Relaxed structures: Pt2Pd8Sn

One point defect at a time was put into Pt2Pd8Sn: Pd vacancy (site 1 of 4); Pt vacancy; Sn-on-Pt antisite. The perfect cell has 33 atoms. Its lattice was held, and the atoms relaxed.

Pt2Pd8Sn (P-1), relaxed in r2SCAN:
{"group": "P-1", "cell": {"a": 3.961, "b": 6.178, "c": 7.386, "alpha": 104.04, "beta": 105.55, "gamma": 90.0}, "sites": [["Pd", "2i", 0.0909, 0.4524, 0.1821], ["Pd", "2i", 0.1827, 0.9077, 0.3654], ["Pd", "2i", 0.3636, 0.8193, 0.7272], ["Pd", "2i", 0.4541, 0.2732, 0.9079], ["Pt", "2i", 0.2739, 0.3673, 0.5477], ["Sn", "1a", 0, 0, 0]]}

Pt2Pd8Sn (P-1), relaxed in PBEsol:
{"group": "P-1", "cell": {"a": 3.929, "b": 6.151, "c": 7.326, "alpha": 104.3, "beta": 105.55, "gamma": 90.0}, "sites": [["Pd", "2i", 0.0915, 0.4538, 0.1826], ["Pd", "2i", 0.1828, 0.9085, 0.3657], ["Pd", "2i", 0.3631, 0.818, 0.7263], ["Pd", "2i", 0.4536, 0.2737, 0.9077], ["Pt", "2i", 0.2737, 0.3665, 0.5476], ["Sn", "1a", 0, 0, 0]]}

A neutral Pd vacancy (site 1 of 4) in Pt2Pd8Sn (P-1), 33-atom cell, relaxed in r2SCAN:
32
Lattice="1.5585 -3.9611 -5.978 7.1153 1.9806 0.0032 -1.5585 -7.9222 5.978" pbc="T T T"
Sn 1.556 -3.976 -5.947
Pd 7.597 -3.929 -4.339
Pt 4.849 -3.963 -3.757
Pd 6.535 -5.923 -2.701
Pd 6.533 -1.983 -2.713
Pt 3.786 -5.905 -2.203
Pt 3.777 -2.016 -2.204
Pd 1.115 -5.885 -1.676
Pd 1.113 -2.03 -1.666
Pd 5.464 -7.928 -1.073
Pd 5.47 -3.952 -1.076
Pd 5.47 -0.004 -1.076
Pd 2.736 -7.918 -0.553
Pd 2.751 -3.954 -0.587
Pd 2.74 -0.013 -0.554
Sn 0.012 -7.915 -0.006
Sn 0.012 -3.95 0
Pd 4.344 -9.912 0.556
Pd 4.368 -5.937 0.551
Pd 4.354 -1.977 0.552
Pd 1.626 -9.979 1.124
Pd 1.657 -5.933 1.073
Pd 1.629 -1.919 1.111
Pd 6.037 -7.957 1.639
Pd 6.031 -3.955 1.646
Pt 3.317 -7.936 2.194
Pt 3.322 -3.946 2.199
Pd 0.59 -7.943 2.698
Pd 0.601 -3.941 2.703
Pd 4.975 -5.955 3.28
Pt 2.237 -5.946 3.781
Pd -0.467 -5.947 4.358

A neutral Pd vacancy (site 1 of 4) in Pt2Pd8Sn (P-1), 33-atom cell, relaxed in PBEsol:
32
Lattice="1.563 -3.9289 -5.9492 7.0573 1.9644 -0.0173 -1.563 -7.8577 5.9492" pbc="T T T"
Sn 1.563 -3.943 -5.904
Pd 7.543 -3.904 -4.333
Pt 4.822 -3.93 -3.758
Pd 6.485 -5.878 -2.713
Pd 6.486 -1.966 -2.726
Pt 3.76 -5.858 -2.2
Pt 3.752 -1.999 -2.199
Pd 1.11 -5.84 -1.672
Pd 1.109 -2.011 -1.662
Pd 5.418 -7.863 -1.089
Pd 5.423 -3.92 -1.096
Pd 5.424 -0.003 -1.093
Pd 2.719 -7.851 -0.555
Pd 2.729 -3.924 -0.588
Pd 2.72 -0.013 -0.551
Sn 0.012 -7.85 -0.006
Sn 0.01 -3.919 -0.001
Pd 4.311 -9.83 0.535
Pd 4.329 -5.887 0.53
Pd 4.316 -1.964 0.529
Pd 1.62 -9.884 1.116
Pd 1.644 -5.886 1.07
Pd 1.62 -1.915 1.105
Pd 5.981 -7.883 1.617
Pd 5.975 -3.924 1.622
Pt 3.286 -7.868 2.168
Pt 3.289 -3.916 2.173
Pd 0.58 -7.876 2.693
Pd 0.587 -3.912 2.696
Pd 4.923 -5.905 3.242
Pt 2.207 -5.897 3.759
Pd -0.475 -5.9 4.333

A neutral Pt vacancy in Pt2Pd8Sn (P-1), 33-atom cell, relaxed in r2SCAN:
32
Lattice="1.5585 -3.9611 -5.978 7.1153 1.9806 0.0032 -1.5585 -7.9222 5.978" pbc="T T T"
Sn 1.586 -3.964 -5.962
Pd 7.572 -3.953 -4.342
Pd 2.2 -3.969 -3.248
Pd 6.482 -5.914 -2.739
Pd 6.487 -2.007 -2.733
Pt 3.781 -5.948 -2.195
Pt 3.802 -1.98 -2.194
Pd 1.05 -5.937 -1.635
Pd 1.097 -1.984 -1.619
Pd 5.409 -3.975 -1.162
Pd 5.46 -7.904 -1.085
Pd 5.465 -0.003 -1.076
Pd 2.729 -7.933 -0.531
Pd 2.74 -3.959 -0.546
Pd 2.759 0.007 -0.527
Sn 7.115 -5.946 0.002
Sn 7.114 -1.971 -0.001
Pd 4.376 -5.937 0.549
Pd 4.378 -1.98 0.539
Pd 4.383 -9.907 0.553
Pd 1.7 -9.94 1.113
Pd 1.658 -5.934 1.092
Pd 1.702 -1.949 1.117
Pd 6.045 -7.943 1.642
Pd 6.025 -3.949 1.622
Pt 3.323 -7.933 2.2
Pt 3.318 -3.945 2.195
Pd 0.587 -7.93 2.695
Pd 0.571 -3.949 2.711
Pd 4.966 -5.94 3.277
Pt 2.233 -5.943 3.796
Pd -0.478 -5.944 4.353

A neutral Pt vacancy in Pt2Pd8Sn (P-1), 33-atom cell, relaxed in PBEsol:
32
Lattice="1.563 -3.9289 -5.9492 7.0573 1.9644 -0.0173 -1.563 -7.8577 5.9492" pbc="T T T"
Sn 1.585 -3.932 -5.936
Pd 7.517 -3.922 -4.335
Pd 2.186 -3.936 -3.232
Pd 6.438 -5.865 -2.746
Pd 6.443 -1.99 -2.744
Pt 3.76 -5.892 -2.19
Pt 3.778 -1.97 -2.191
Pd 1.052 -5.888 -1.633
Pd 1.093 -1.967 -1.618
Pd 5.373 -3.938 -1.172
Pd 5.414 -7.843 -1.103
Pd 5.417 -0.004 -1.093
Pd 2.712 -7.866 -0.534
Pd 2.724 -3.925 -0.547
Pd 2.739 0.002 -0.529
Sn 0.002 -7.863 0.001
Sn 0 -3.918 -0.002
Pd 4.34 -9.83 0.533
Pd 4.339 -5.887 0.527
Pd 4.338 -1.96 0.522
Pd 1.684 -9.862 1.107
Pd 1.646 -5.886 1.088
Pd 1.686 -1.931 1.113
Pd 5.985 -7.877 1.617
Pd 5.968 -3.917 1.602
Pt 3.29 -7.87 2.173
Pt 3.286 -3.911 2.169
Pd 0.578 -7.867 2.688
Pd 0.563 -3.917 2.702
Pd 4.914 -5.893 3.234
Pt 2.203 -5.895 3.772
Pd -0.484 -5.898 4.326

A neutral Sn-on-Pt antisite in Pt2Pd8Sn (P-1), 33-atom cell, relaxed in r2SCAN:
33
Lattice="1.5585 -3.9611 -5.978 7.1153 1.9806 0.0032 -1.5585 -7.9222 5.978" pbc="T T T"
Pd 7.618 -3.959 -4.349
Sn 4.912 -3.958 -3.796
Pd 2.165 -3.956 -3.275
Pd 6.531 -5.953 -2.726
Pd 6.527 -1.967 -2.717
Pt 3.787 -5.96 -2.185
Pt 3.792 -1.963 -2.177
Pd 1.072 -5.945 -1.642
Pd 1.086 -1.978 -1.623
Pd 5.456 -7.906 -1.088
Pd 5.443 -3.978 -1.081
Pd 5.46 0.001 -1.078
Pd 2.732 -3.972 -0.554
Pd 2.726 -7.923 -0.546
Pd 2.738 0.009 -0.521
Sn 7.11 -9.893 -0.003
Sn 7.107 -5.933 0.004
Sn 7.113 -1.999 -0.005
Pd 4.378 -9.872 0.537
Pd 4.385 -2.005 0.535
Pd 4.372 -5.947 0.554
Pd 1.654 -9.878 1.097
Pd 1.653 -5.948 1.083
Pd 1.671 -2 1.088
Pd 6.036 -7.913 1.635
Pd 6.032 -3.969 1.644
Pt 3.316 -7.909 2.2
Pt 3.32 -3.975 2.187
Pd 0.583 -7.918 2.719
Pd 0.589 -3.972 2.706
Pd 4.961 -5.941 3.28
Pt 2.229 -5.941 3.798
Pd -0.477 -5.946 4.357

A neutral Sn-on-Pt antisite in Pt2Pd8Sn (P-1), 33-atom cell, relaxed in PBEsol:
33
Lattice="1.563 -3.9289 -5.9492 7.0573 1.9644 -0.0173 -1.563 -7.8577 5.9492" pbc="T T T"
Pd 7.571 -3.927 -4.342
Sn 4.885 -3.926 -3.797
Pd 2.153 -3.923 -3.252
Pd 6.485 -5.908 -2.733
Pd 6.481 -1.948 -2.724
Pt 3.758 -5.914 -2.177
Pt 3.764 -1.945 -2.171
Pd 1.069 -5.897 -1.639
Pd 1.082 -1.961 -1.621
Pd 5.411 -7.844 -1.103
Pd 5.398 -3.946 -1.095
Pd 5.414 0.004 -1.092
Pd 2.714 -3.94 -0.555
Pd 2.708 -7.858 -0.546
Pd 2.718 0.008 -0.532
Sn 7.054 -9.813 -0.02
Sn 7.049 -5.885 -0.018
Sn 7.055 -1.981 -0.025
Pd 4.341 -9.79 0.516
Pd 4.333 -5.899 0.535
Pd 4.349 -1.989 0.515
Pd 1.639 -9.798 1.09
Pd 1.641 -5.898 1.078
Pd 1.657 -1.985 1.083
Pd 5.979 -7.848 1.614
Pd 5.977 -3.937 1.62
Pt 3.283 -7.847 2.175
Pt 3.288 -3.94 2.163
Pd 0.572 -7.853 2.705
Pd 0.578 -3.941 2.696
Pd 4.909 -5.892 3.241
Pt 2.199 -5.892 3.772
Pd -0.483 -5.898 4.329
